Relaxed structures: NiCu2Zn3

One point defect at a time was put into NiCu2Zn3: Zn vacancy (next to 5 Cu and 3 Ni); Ni-on-Zn antisite (next to 5 Cu and 3 Ni); Cu-on-Zn antisite (next to 7 Cu and 1 Ni). The perfect cell has 36 atoms. Its lattice was held, and the atoms relaxed.

NiCu2Zn3 (P-3m1), relaxed in PBEsol:
{"group": "P-3m1", "cell": {"a": 4.088, "c": 9.969}, "sites": [["Cu", "1a", 0, 0, 0], ["Cu", "1b", 0, 0, 0.5], ["Cu", "2d", "1/3", "2/3", 0.3321], ["Ni", "2d", "1/3", "2/3", 0.8347], ["Zn", "2c", 0, 0, 0.2479], ["Zn", "2d", "1/3", "2/3", 0.0835], ["Zn", "2d", "1/3", "2/3", 0.5853]]}

NiCu2Zn3 (P-3m1), relaxed in r2SCAN+rVV10:
{"group": "P-3m1", "cell": {"a": 4.085, "c": 9.957}, "sites": [["Cu", "1a", 0, 0, 0], ["Cu", "1b", 0, 0, 0.5], ["Cu", "2d", "1/3", "2/3", 0.3321], ["Ni", "2d", "1/3", "2/3", 0.8347], ["Zn", "2c", 0, 0, 0.2479], ["Zn", "2d", "1/3", "2/3", 0.0835], ["Zn", "2d", "1/3", "2/3", 0.5853]]}

A neutral Zn vacancy (next to 5 Cu and 3 Ni) in NiCu2Zn3 (P-3m1), 36-atom cell, relaxed in r2SCAN:
{"group": "P31m", "cell": {"a": 7.105, "c": 10.001}, "sites": [["Cu", "1a", 0, 0, 0.0196], ["Cu", "1a", 0, 0, 0.4802], ["Cu", "2b", "1/3", "2/3", 0.0009], ["Cu", "2b", "1/3", "2/3", 0.5054], ["Cu", "3c", 0, 0.3364, 0.669], ["Cu", "3c", 0, 0.694, 0.3258], ["Ni", "3c", 0, 0.3238, 0.1668], ["Ni", "3c", 0, 0.6652, 0.8331], ["Zn", "1a", 0, 0, 0.7535], ["Zn", "2b", "1/3", "2/3", 0.251], ["Zn", "2b", "1/3", "2/3", 0.7547], ["Zn", "3c", 0, 0.3285, 0.9184], ["Zn", "3c", 0, 0.3457, 0.4135], ["Zn", "3c", 0, 0.6613, 0.0828], ["Zn", "3c", 0, 0.6731, 0.5825]]}

A neutral Zn vacancy (next to 5 Cu and 3 Ni) in NiCu2Zn3 (P-3m1), 36-atom cell, relaxed in PBEsol:
{"group": "P31m", "cell": {"a": 7.081, "c": 9.969}, "sites": [["Cu", "1a", 0, 0, 0.5214], ["Cu", "1a", 0, 0, 0.9777], ["Cu", "2b", "1/3", "2/3", 0.4933], ["Cu", "2b", "1/3", "2/3", 0.9988], ["Cu", "3c", 0, 0.3013, 0.6753], ["Cu", "3c", 0, 0.6632, 0.331], ["Ni", "3c", 0, 0.335, 0.1674], ["Ni", "3c", 0, 0.6779, 0.833], ["Zn", "1a", 0, 0, 0.2463], ["Zn", "2b", "1/3", "2/3", 0.2448], ["Zn", "2b", "1/3", "2/3", 0.7483], ["Zn", "3c", 0, 0.3261, 0.4182], ["Zn", "3c", 0, 0.3401, 0.9176], ["Zn", "3c", 0, 0.6516, 0.5865], ["Zn", "3c", 0, 0.6722, 0.0815]]}

A neutral Zn vacancy (next to 5 Cu and 3 Ni) in NiCu2Zn3 (P-3m1), 36-atom cell, relaxed in r2SCAN+rVV10:
{"group": "P31m", "cell": {"a": 7.075, "c": 9.957}, "sites": [["Cu", "1a", 0, 0, 0.5202], ["Cu", "1a", 0, 0, 0.9801], ["Cu", "2b", "1/3", "2/3", 0.4945], ["Cu", "2b", "1/3", "2/3", 0.9992], ["Cu", "3c", 0, 0.3054, 0.6743], ["Cu", "3c", 0, 0.6636, 0.331], ["Ni", "3c", 0, 0.3347, 0.1669], ["Ni", "3c", 0, 0.6771, 0.833], ["Zn", "1a", 0, 0, 0.2468], ["Zn", "2b", "1/3", "2/3", 0.2454], ["Zn", "2b", "1/3", "2/3", 0.7489], ["Zn", "3c", 0, 0.3268, 0.4177], ["Zn", "3c", 0, 0.3393, 0.9172], ["Zn", "3c", 0, 0.6537, 0.5863], ["Zn", "3c", 0, 0.6716, 0.0816]]}

A neutral Ni-on-Zn antisite (next to 5 Cu and 3 Ni) in NiCu2Zn3 (P-3m1), 36-atom cell, relaxed in r2SCAN:
{"group": "P31m", "cell": {"a": 7.105, "c": 10.001}, "sites": [["Cu", "1a", 0, 0, 0.003], ["Cu", "1a", 0, 0, 0.4964], ["Cu", "2b", "1/3", "2/3", 0.5003], ["Cu", "2b", "1/3", "2/3", 0], ["Cu", "3c", 0, 0.3346, 0.6674], ["Cu", "3c", 0, 0.6695, 0.3316], ["Ni", "1a", 0, 0, 0.2486], ["Ni", "3c", 0, 0.3318, 0.1654], ["Ni", "3c", 0, 0.6642, 0.8353], ["Zn", "1a", 0, 0, 0.7531], ["Zn", "2b", "1/3", "2/3", 0.2474], ["Zn", "2b", "1/3", "2/3", 0.7527], ["Zn", "3c", 0, 0.3313, 0.9169], ["Zn", "3c", 0, 0.3314, 0.4119], ["Zn", "3c", 0, 0.6685, 0.5857], ["Zn", "3c", 0, 0.6695, 0.0853]]}

A neutral Ni-on-Zn antisite (next to 5 Cu and 3 Ni) in NiCu2Zn3 (P-3m1), 36-atom cell, relaxed in PBEsol:
{"group": "P31m", "cell": {"a": 7.081, "c": 9.969}, "sites": [["Cu", "1a", 0, 0, 0.5029], ["Cu", "1a", 0, 0, 0.9966], ["Cu", "2b", "1/3", "2/3", 0.0002], ["Cu", "2b", "1/3", "2/3", 0.5], ["Cu", "3c", 0, 0.3309, 0.6683], ["Cu", "3c", 0, 0.6656, 0.3327], ["Ni", "1a", 0, 0, 0.7508], ["Ni", "3c", 0, 0.336, 0.1648], ["Ni", "3c", 0, 0.6682, 0.8346], ["Zn", "1a", 0, 0, 0.2466], ["Zn", "2b", "1/3", "2/3", 0.2476], ["Zn", "2b", "1/3", "2/3", 0.7526], ["Zn", "3c", 0, 0.3306, 0.9147], ["Zn", "3c", 0, 0.3318, 0.4144], ["Zn", "3c", 0, 0.6688, 0.0832], ["Zn", "3c", 0, 0.6689, 0.5881]]}

A neutral Ni-on-Zn antisite (next to 5 Cu and 3 Ni) in NiCu2Zn3 (P-3m1), 36-atom cell, relaxed in r2SCAN+rVV10:
{"group": "P31m", "cell": {"a": 7.075, "c": 9.957}, "sites": [["Cu", "1a", 0, 0, 0.5036], ["Cu", "1a", 0, 0, 0.9973], ["Cu", "2b", "1/3", "2/3", 0.4997], ["Cu", "2b", "1/3", "2/3", 0], ["Cu", "3c", 0, 0.3306, 0.6684], ["Cu", "3c", 0, 0.6654, 0.3326], ["Ni", "1a", 0, 0, 0.7514], ["Ni", "3c", 0, 0.3355, 0.1648], ["Ni", "3c", 0, 0.6681, 0.8346], ["Zn", "1a", 0, 0, 0.2473], ["Zn", "2b", "1/3", "2/3", 0.2474], ["Zn", "2b", "1/3", "2/3", 0.7524], ["Zn", "3c", 0, 0.3304, 0.9147], ["Zn", "3c", 0, 0.3316, 0.4145], ["Zn", "3c", 0, 0.6685, 0.0831], ["Zn", "3c", 0, 0.6685, 0.5879]]}

A neutral Cu-on-Zn antisite (next to 7 Cu and 1 Ni) in NiCu2Zn3 (P-3m1), 36-atom cell, relaxed in r2SCAN:
{"group": "P31m", "cell": {"a": 7.105, "c": 10.001}, "sites": [["Cu", "1a", 0, 0, 0.4144], ["Cu", "1a", 0, 0, 0.6655], ["Cu", "2b", "1/3", "2/3", 0.6688], ["Cu", "3c", 0, 0.3318, 0.3322], ["Cu", "3c", 0, 0.6669, 0.0004], ["Cu", "3c", 0, 0.6697, 0.4996], ["Ni", "1a", 0, 0, 0.164], ["Ni", "2b", "1/3", "2/3", 0.166], ["Ni", "3c", 0, 0.3343, 0.8344], ["Zn", "1a", 0, 0, 0.9152], ["Zn", "2b", "1/3", "2/3", 0.4149], ["Zn", "2b", "1/3", "2/3", 0.9173], ["Zn", "3c", 0, 0.3335, 0.5846], ["Zn", "3c", 0, 0.3336, 0.0835], ["Zn", "3c", 0, 0.6675, 0.7524], ["Zn", "3c", 0, 0.6684, 0.2486]]}

A neutral Cu-on-Zn antisite (next to 7 Cu and 1 Ni) in NiCu2Zn3 (P-3m1), 36-atom cell, relaxed in PBEsol:
{"group": "P31m", "cell": {"a": 7.081, "c": 9.969}, "sites": [["Cu", "1a", 0, 0, 0.3346], ["Cu", "1a", 0, 0, 0.5856], ["Cu", "2b", "1/3", "2/3", 0.3312], ["Cu", "3c", 0, 0.3303, 0.5003], ["Cu", "3c", 0, 0.3331, 0.9996], ["Cu", "3c", 0, 0.6682, 0.6679], ["Ni", "1a", 0, 0, 0.8359], ["Ni", "2b", "1/3", "2/3", 0.8339], ["Ni", "3c", 0, 0.6656, 0.1657], ["Zn", "1a", 0, 0, 0.0849], ["Zn", "2b", "1/3", "2/3", 0.0827], ["Zn", "2b", "1/3", "2/3", 0.585], ["Zn", "3c", 0, 0.3316, 0.7512], ["Zn", "3c", 0, 0.3324, 0.2476], ["Zn", "3c", 0, 0.6663, 0.9166], ["Zn", "3c", 0, 0.6665, 0.4156]]}

A neutral Cu-on-Zn antisite (next to 7 Cu and 1 Ni) in NiCu2Zn3 (P-3m1), 36-atom cell, relaxed in r2SCAN+rVV10:
{"group": "P31m", "cell": {"a": 7.075, "c": 9.957}, "sites": [["Cu", "1a", 0, 0, 0.3341], ["Cu", "1a", 0, 0, 0.5853], ["Cu", "2b", "1/3", "2/3", 0.3314], ["Cu", "3c", 0, 0.3306, 0.5004], ["Cu", "3c", 0, 0.3332, 0.9996], ["Cu", "3c", 0, 0.6682, 0.6679], ["Ni", "1a", 0, 0, 0.8357], ["Ni", "2b", "1/3", "2/3", 0.834], ["Ni", "3c", 0, 0.6659, 0.1657], ["Zn", "1a", 0, 0, 0.0846], ["Zn", "2b", "1/3", "2/3", 0.0828], ["Zn", "2b", "1/3", "2/3", 0.5851], ["Zn", "3c", 0, 0.3317, 0.7513], ["Zn", "3c", 0, 0.3326, 0.2477], ["Zn", "3c", 0, 0.6665, 0.9166], ["Zn", "3c", 0, 0.6667, 0.4155]]}
